Relaxed structures: SnSi4C2Ge3

In SnSi4C2Ge3, every Sn atom was replaced by Zr, Nb or Pb. Each began in the structure of SnSi4C2Ge3, and the atoms and the lattice relaxed within its symmetry.

SnSi4C2Ge3 (Imm2), relaxed in PBEsol (our DFT code):
{"group": "Imm2", "cell": {"a": 3.508, "b": 18.5, "c": 5.289}, "sites": [["C", "4d", 0, 0.3953, 0.7381], ["Ge", "2a", 0, 0, 0.8091], ["Ge", "4d", 0, 0.1995, 0.7457], ["Si", "4d", 0, 0.1065, 0.0563], ["Si", "4d", 0, 0.3138, 0.9551], ["Sn", "2b", 0, 0.5, 0.9505]]}

SnSi4C2Ge3 (Imm2), relaxed in rMS-RPBEl (VASP):
{"group": "Imm2", "cell": {"a": 3.537, "b": 18.618, "c": 5.298}, "sites": [["C", "4d", 0, 0.3942, 0.7377], ["Ge", "2a", 0, 0, 0.8109], ["Ge", "4d", 0, 0.1996, 0.7447], ["Si", "4d", 0, 0.1065, 0.0544], ["Si", "4d", 0, 0.3132, 0.9572], ["Sn", "2b", 0, 0.5, 0.9511]]}

ZrSi4C2Ge3 (Imm2), relaxed in PBEsol (our DFT code):
{"group": "Imm2", "cell": {"a": 3.215, "b": 19.102, "c": 5.453}, "sites": [["C", "4d", 0, 0.3893, 0.7454], ["Ge", "2a", 0, 0, 0.8177], ["Ge", "4d", 0, 0.1965, 0.7628], ["Si", "4d", 0, 0.1042, 0.0685], ["Si", "4d", 0, 0.3107, 0.9404], ["Zr", "2b", 0, 0.5, 0.898]]}

ZrSi4C2Ge3 (Imm2), relaxed in HSE06 (our DFT code):
{"group": "Imm2", "cell": {"a": 3.238, "b": 19.114, "c": 5.447}, "sites": [["C", "4d", 0, 0.3888, 0.7449], ["Ge", "2a", 0, 0, 0.8212], ["Ge", "4d", 0, 0.197, 0.7611], ["Si", "4d", 0, 0.1051, 0.0677], ["Si", "4d", 0, 0.3108, 0.9424], ["Zr", "2b", 0, 0.5, 0.8965]]}

ZrSi4C2Ge3 (Imm2), relaxed in HISS (our DFT code):
{"group": "Imm2", "cell": {"a": 3.344, "b": 18.973, "c": 5.29}, "sites": [["C", "4d", 0, 0.3883, 0.2564], ["Ge", "2a", 0, 0, 0.1794], ["Ge", "4d", 0, 0.1989, 0.243], ["Si", "4d", 0, 0.1074, 0.9349], ["Si", "4d", 0, 0.311, 0.0435], ["Zr", "2b", 0, 0.5, 0.1151]]}

NbSi4C2Ge3 (Imm2), unstable to distortion according to a learned potential, relaxed in PBEsol (our DFT code):
{"group": "Imm2", "cell": {"a": 3.156, "b": 18.581, "c": 5.558}, "sites": [["C", "4d", 0, 0.3949, 0.7488], ["Ge", "2a", 0, 0, 0.7934], ["Ge", "4d", 0, 0.195, 0.7654], ["Nb", "2b", 0, 0.5, 0.9132], ["Si", "4d", 0, 0.0992, 0.0702], ["Si", "4d", 0, 0.3128, 0.9373]]}

NbSi4C2Ge3 (Imm2), unstable to distortion according to a learned potential, relaxed in HSE06 (our DFT code):
{"group": "Imm2", "cell": {"a": 3.191, "b": 18.601, "c": 5.516}, "sites": [["C", "4d", 0, 0.3945, 0.7476], ["Ge", "2a", 0, 0, 0.7971], ["Ge", "4d", 0, 0.1961, 0.763], ["Nb", "2b", 0, 0.5, 0.9154], ["Si", "4d", 0, 0.1008, 0.0685], ["Si", "4d", 0, 0.3131, 0.9397]]}

NbSi4C2Ge3 (Imm2), unstable to distortion according to a learned potential, relaxed in HISS (our DFT code):
{"group": "Imm2", "cell": {"a": 3.186, "b": 18.539, "c": 5.474}, "sites": [["C", "4d", 0, 0.3938, 0.7468], ["Ge", "2a", 0, 0, 0.8], ["Ge", "4d", 0, 0.1965, 0.7622], ["Nb", "2b", 0, 0.5, 0.9147], ["Si", "4d", 0, 0.1016, 0.0674], ["Si", "4d", 0, 0.3129, 0.9412]]}

PbSi4C2Ge3 (Imm2), unstable to distortion according to a learned potential, relaxed in PBEsol (our DFT code):
{"group": "Imm2", "cell": {"a": 3.159, "b": 20.057, "c": 5.64}, "sites": [["C", "4d", 0, 0.3763, 0.73], ["Ge", "2a", 0, 0, 0.8817], ["Ge", "4d", 0, 0.1945, 0.7534], ["Pb", "2b", 0, 0.5, 0.9173], ["Si", "4d", 0, 0.1106, 0.0653], ["Si", "4d", 0, 0.3044, 0.9269]]}

PbSi4C2Ge3 (Imm2), unstable to distortion according to a learned potential, relaxed in rMS-RPBEl (VASP):
{"group": "Imm2", "cell": {"a": 3.185, "b": 20.159, "c": 5.65}, "sites": [["C", "4d", 0, 0.3756, 0.2712], ["Ge", "2a", 0, 0, 0.1159], ["Ge", "4d", 0, 0.1944, 0.2469], ["Pb", "2b", 0, 0.5, 0.0815], ["Si", "4d", 0, 0.1109, 0.9355], ["Si", "4d", 0, 0.304, 0.0727]]}

PbSi4C2Ge3 (Imm2), unstable to distortion according to a learned potential, relaxed in HSE06 (our DFT code):
{"group": "Imm2", "cell": {"a": 3.167, "b": 20.071, "c": 5.653}, "sites": [["C", "4d", 0, 0.3755, 0.7289], ["Ge", "2a", 0, 0, 0.8844], ["Ge", "4d", 0, 0.1947, 0.7521], ["Pb", "2b", 0, 0.5, 0.9179], ["Si", "4d", 0, 0.1114, 0.066], ["Si", "4d", 0, 0.3044, 0.9269]]}

PbSi4C2Ge3 (Imm2), unstable to distortion according to a learned potential, relaxed in HISS (our DFT code):
{"group": "Imm2", "cell": {"a": 3.155, "b": 19.96, "c": 5.622}, "sites": [["C", "4d", 0, 0.3752, 0.7281], ["Ge", "2a", 0, 0, 0.8852], ["Ge", "4d", 0, 0.1949, 0.7518], ["Pb", "2b", 0, 0.5, 0.9193], ["Si", "4d", 0, 0.1116, 0.0655], ["Si", "4d", 0, 0.3045, 0.9273]]}
